Relaxed structures: In2Ga3P5

One point defect at a time was put into In2Ga3P5: P vacancy (site 1 of 3); P vacancy (site 2 of 3); P interstitial. The perfect cell has 30 atoms. Its lattice was held, and the atoms relaxed.

In2Ga3P5 (C2), relaxed in r2SCAN:
{"group": "C2", "cell": {"a": 12.544, "b": 5.636, "c": 8.876, "beta": 134.72}, "sites": [["Ga", "2a", 0, 0.3979, 0], ["Ga", "4c", 0.1046, 0.9001, 0.8075], ["In", "4c", 0.2002, 0.4, 0.6041], ["P", "2b", 0, 0.6841, 0.5], ["P", "4c", 0.0845, 0.1498, 0.281], ["P", "4c", 0.1935, 0.6341, 0.0839]]}

In2Ga3P5 (C2), relaxed in r2SCAN+rVV10:
{"group": "C2", "cell": {"a": 12.503, "b": 5.618, "c": 8.847, "beta": 134.71}, "sites": [["Ga", "2a", 0, 0.398, 0], ["Ga", "4c", 0.1046, 0.9001, 0.8076], ["In", "4c", 0.2001, 0.3999, 0.6041], ["P", "2b", 0, 0.6846, 0.5], ["P", "4c", 0.0845, 0.1497, 0.281], ["P", "4c", 0.1935, 0.6339, 0.0838]]}

A neutral P vacancy (site 1 of 3) in In2Ga3P5 (C2), 30-atom cell, relaxed in r2SCAN:
29
Lattice="-6.2585 0 -6.2936 6.2854 0 -6.3204 6.272 -8.4536 -0.0134" pbc="T T T"
P 4.496 -6.48 -11.974
Ga 2.605 -5.127 -11.33
In 5.653 -8.193 -10.224
P 3.037 -3.741 -9.461
In 1.083 -2.055 -8.966
In 7.546 -5.066 -8.781
P 5.58 -6.537 -8.161
P -0.727 -3.632 -8.034
Ga 3.74 -5.095 -7.62
Ga 10.028 -7.874 -7.459
Ga -2.527 -2.193 -7.527
P 1.893 -6.36 -6.859
P 8.22 -3.573 -6.79
P 1.869 -0.753 -6.847
Ga 6.171 -2.491 -6.57
Ga 6.233 -7.842 -6.299
Ga -0.005 -5.044 -6.297
P 4.322 -3.642 -5.782
P -2.026 -0.688 -5.727
Ga 2.511 -2.222 -5.09
Ga 2.335 -7.795 -5.019
P 6.982 -6.479 -4.521
P 0.698 -3.64 -4.505
In 5.016 -5.071 -3.764
In -1.316 -2.232 -3.823
P 3.331 -0.982 -3.231
P 3.143 -6.654 -3.09
In 7.679 -7.912 -2.536
P -0.657 -0.813 -1.751

A neutral P vacancy (site 1 of 3) in In2Ga3P5 (C2), 30-atom cell, relaxed in PBEsol:
29
Lattice="-6.2398 0 -6.2714 6.2641 0 -6.2956 6.2519 -8.4234 -0.0121" pbc="T T T"
P 4.482 -6.459 -11.928
Ga 2.599 -5.108 -11.289
In 5.633 -8.164 -10.207
P 3.024 -3.726 -9.423
In 1.08 -2.048 -8.961
In 7.515 -5.044 -8.737
P 5.557 -6.526 -8.142
P -0.72 -3.614 -8.014
Ga 3.732 -5.079 -7.591
Ga -2.517 -2.181 -7.5
Ga 9.994 -7.848 -7.431
P 1.887 -6.344 -6.827
P 8.2 -3.56 -6.76
P 1.854 -0.756 -6.837
Ga 6.166 -2.452 -6.491
Ga 6.207 -7.819 -6.276
Ga -0.003 -5.024 -6.277
P 4.306 -3.631 -5.757
P -2.028 -0.685 -5.698
Ga 2.5 -2.215 -5.075
Ga 2.306 -7.785 -4.989
P 6.957 -6.455 -4.505
P 0.694 -3.628 -4.484
In 4.992 -5.055 -3.751
In -1.309 -2.225 -3.8
P 3.331 -0.969 -3.226
P 3.124 -6.631 -3.077
In 7.655 -7.882 -2.527
P -0.65 -0.807 -1.74

A neutral P vacancy (site 1 of 3) in In2Ga3P5 (C2), 30-atom cell, relaxed in r2SCAN+rVV10:
29
Lattice="-6.2378 0 -6.2738 6.265 0 -6.301 6.2514 -8.4274 -0.0136" pbc="T T T"
P 4.483 -6.461 -11.937
Ga 2.6 -5.112 -11.295
In 5.647 -8.173 -10.208
P 3.028 -3.73 -9.429
In 1.08 -2.052 -8.953
In 7.522 -5.048 -8.747
P 5.559 -6.524 -8.145
P -0.723 -3.619 -8.01
Ga 3.731 -5.081 -7.596
Ga -2.518 -2.182 -7.504
Ga 9.993 -7.85 -7.437
P 1.887 -6.34 -6.835
P 8.198 -3.559 -6.764
P 1.858 -0.754 -6.833
Ga 6.159 -2.47 -6.524
Ga 6.207 -7.82 -6.282
Ga -0.004 -5.027 -6.278
P 4.309 -3.631 -5.763
P -2.027 -0.683 -5.705
Ga 2.502 -2.216 -5.078
Ga 2.309 -7.779 -5
P 6.959 -6.458 -4.511
P 0.696 -3.629 -4.488
In 4.996 -5.057 -3.752
In -1.31 -2.222 -3.806
P 3.328 -0.975 -3.228
P 3.129 -6.638 -3.082
In 7.658 -7.886 -2.531
P -0.651 -0.807 -1.738

A neutral P vacancy (site 2 of 3) in In2Ga3P5 (C2), 30-atom cell, relaxed in r2SCAN:
29
Lattice="-6.2585 0 -6.2936 6.2854 0 -6.3204 6.272 -8.4536 -0.0134" pbc="T T T"
P 4.417 -6.416 -12.073
Ga 2.571 -5.065 -11.351
P 0.702 -0.887 -10.872
In 4.979 -7.916 -10.067
P 3.333 -3.733 -9.564
In 7.449 -5.06 -8.803
In 1.388 -2.295 -8.797
P -0.636 -3.683 -8.077
P 5.575 -6.609 -7.958
Ga 3.835 -5.027 -7.592
Ga 10.072 -7.932 -7.527
Ga -2.467 -2.361 -7.336
P 1.954 -6.372 -6.878
P 8.15 -3.627 -6.832
P 1.951 -0.788 -6.796
Ga 6.252 -2.232 -6.451
Ga 0.034 -5.061 -6.288
Ga 6.28 -8.024 -6.103
P 4.411 -3.583 -5.786
Ga 2.208 -7.651 -4.955
Ga 2.559 -2.306 -5.041
P 7.047 -6.494 -4.473
P 0.645 -3.607 -4.535
In -1.32 -1.853 -4.528
In 5.049 -5.08 -3.834
P 3.136 -6.624 -3.112
P 3.18 -1.111 -3.025
In 7.546 -7.966 -2.469
P -0.773 -0.911 -1.983

A neutral P vacancy (site 2 of 3) in In2Ga3P5 (C2), 30-atom cell, relaxed in PBEsol:
29
Lattice="-6.2398 0 -6.2714 6.2641 0 -6.2956 6.2519 -8.4234 -0.0121" pbc="T T T"
P 4.402 -6.394 -12.025
Ga 2.561 -5.045 -11.306
P 0.695 -0.892 -10.832
In 4.966 -7.886 -10.03
P 3.338 -3.704 -9.534
In 7.422 -5.044 -8.772
In 1.386 -2.289 -8.765
P -0.632 -3.667 -8.043
P 5.558 -6.589 -7.926
Ga 3.824 -5.006 -7.569
Ga 10.039 -7.905 -7.494
Ga -2.455 -2.343 -7.299
P 1.952 -6.35 -6.859
P 8.125 -3.614 -6.807
P 1.936 -0.785 -6.768
Ga 6.227 -2.227 -6.431
Ga 0.038 -5.046 -6.258
Ga 6.239 -8.004 -6.076
P 4.392 -3.572 -5.76
Ga 2.544 -2.297 -5.017
Ga 2.231 -7.646 -4.945
P 7.021 -6.473 -4.455
P 0.625 -3.583 -4.509
In -1.335 -1.829 -4.521
In 5.033 -5.061 -3.814
P 3.127 -6.596 -3.094
P 3.172 -1.106 -3.008
In 7.518 -7.94 -2.458
P -0.78 -0.918 -1.993

A neutral P vacancy (site 2 of 3) in In2Ga3P5 (C2), 30-atom cell, relaxed in r2SCAN+rVV10:
29
Lattice="-6.2378 0 -6.2738 6.265 0 -6.301 6.2514 -8.4274 -0.0136" pbc="T T T"
P 4.405 -6.396 -12.036
Ga 2.564 -5.049 -11.318
P 0.704 -0.889 -10.843
In 4.966 -7.893 -10.037
P 3.33 -3.717 -9.539
In 7.424 -5.047 -8.779
In 1.386 -2.288 -8.769
P -0.636 -3.667 -8.048
P 5.557 -6.594 -7.93
Ga 3.826 -5.01 -7.573
Ga 10.038 -7.908 -7.502
Ga -2.457 -2.343 -7.301
P 1.953 -6.351 -6.859
P 8.125 -3.616 -6.814
P 1.94 -0.784 -6.77
Ga 6.23 -2.228 -6.436
Ga 0.037 -5.045 -6.267
Ga 6.246 -8.004 -6.078
P 4.394 -3.572 -5.768
Ga 2.548 -2.299 -5.022
Ga 2.218 -7.639 -4.948
P 7.024 -6.473 -4.459
P 0.634 -3.591 -4.517
In -1.324 -1.834 -4.522
In 5.033 -5.062 -3.819
P 3.128 -6.606 -3.103
P 3.172 -1.11 -3.011
In 7.521 -7.942 -2.461
P -0.776 -0.913 -1.984

A neutral P interstitial in In2Ga3P5 (C2), 30-atom cell, spin-polarized, relaxed in r2SCAN:
31
Lattice="-6.2585 0 -6.2936 6.2854 0 -6.3204 6.272 -8.4536 -0.0134" pbc="T T T"
P 4.393 -6.431 -12.105
P -0.182 -1.748 -10.827
P 1.126 -0.207 -10.197
In 4.878 -7.836 -10.062
P 3.123 -3.867 -9.564
In 1.372 -2.315 -8.611
P 5.556 -6.431 -8.087
P -0.668 -3.678 -8.019
Ga 10.041 -7.888 -7.586
Ga 3.65 -5.133 -7.64
Ga -2.51 -2.273 -7.554
P 8.201 -3.643 -6.962
P 1.847 -6.437 -6.933
P 1.956 -0.717 -6.757
Ga 6.171 -2.484 -6.661
Ga 6.288 -7.868 -6.364
Ga -0.007 -5.101 -6.288
P 4.245 -3.691 -5.94
P -1.86 -0.762 -5.858
Ga 2.744 -7.727 -5.192
Ga 8.77 -5.104 -5.185
Ga 2.543 -2.273 -5.09
P 6.967 -6.479 -4.586
P 0.706 -3.677 -4.561
In 5.096 -4.928 -3.872
In -1.306 -2.281 -3.914
P 3.312 -6.57 -3.193
P 3.069 -1.058 -3.144
In 7.464 -7.94 -2.569
In 1.315 -5.146 -2.593
P -0.777 -0.887 -1.889

A neutral P interstitial in In2Ga3P5 (C2), 30-atom cell, spin-polarized, relaxed in PBEsol:
31
Lattice="-6.2398 0 -6.2714 6.2641 0 -6.2956 6.2519 -8.4234 -0.0121" pbc="T T T"
P 4.371 -6.406 -12.071
P -0.217 -1.74 -10.735
P 1.116 -0.176 -10.108
In 4.841 -7.801 -10.036
P 3.123 -3.858 -9.533
In 1.38 -2.321 -8.582
P 5.536 -6.409 -8.065
P -0.66 -3.671 -7.999
Ga 10.001 -7.859 -7.567
Ga 3.641 -5.111 -7.604
Ga -2.493 -2.27 -7.53
P 1.836 -6.415 -6.915
P 8.179 -3.628 -6.938
P 1.947 -0.717 -6.738
Ga 6.173 -2.452 -6.609
Ga 6.262 -7.847 -6.351
Ga -0.008 -5.086 -6.263
P 4.246 -3.663 -5.912
P -1.855 -0.769 -5.836
Ga 2.72 -7.717 -5.185
Ga 8.739 -5.087 -5.169
Ga 2.54 -2.263 -5.071
P 6.939 -6.46 -4.577
P 0.709 -3.663 -4.545
In 5.078 -4.914 -3.863
In -1.294 -2.274 -3.894
P 3.295 -6.554 -3.195
P 3.055 -1.053 -3.13
In 7.434 -7.909 -2.566
In 1.311 -5.131 -2.586
P -0.774 -0.881 -1.876

A neutral P interstitial in In2Ga3P5 (C2), 30-atom cell, spin-polarized, relaxed in r2SCAN+rVV10:
31
Lattice="-6.2378 0 -6.2738 6.265 0 -6.301 6.2514 -8.4274 -0.0136" pbc="T T T"
P 4.379 -6.411 -12.068
P -0.184 -1.749 -10.79
P 1.123 -0.205 -10.159
In 4.859 -7.811 -10.03
P 3.113 -3.857 -9.538
In 1.373 -2.308 -8.579
P 5.537 -6.408 -8.061
P -0.664 -3.666 -7.991
Ga 10.008 -7.861 -7.563
Ga 3.634 -5.12 -7.619
Ga -2.5 -2.267 -7.529
P 1.837 -6.419 -6.913
P 8.176 -3.631 -6.941
P 1.951 -0.711 -6.731
Ga 6.153 -2.477 -6.644
Ga 6.266 -7.843 -6.346
Ga -0.007 -5.087 -6.265
P 4.229 -3.678 -5.927
P -1.854 -0.76 -5.841
Ga 2.734 -7.704 -5.178
Ga 8.741 -5.089 -5.172
Ga 2.536 -2.265 -5.073
P 6.943 -6.458 -4.574
P 0.706 -3.665 -4.546
In 5.083 -4.904 -3.862
In -1.303 -2.275 -3.903
P 3.307 -6.549 -3.186
P 3.059 -1.057 -3.132
In 7.436 -7.916 -2.564
In 1.314 -5.133 -2.587
P -0.778 -0.883 -1.883
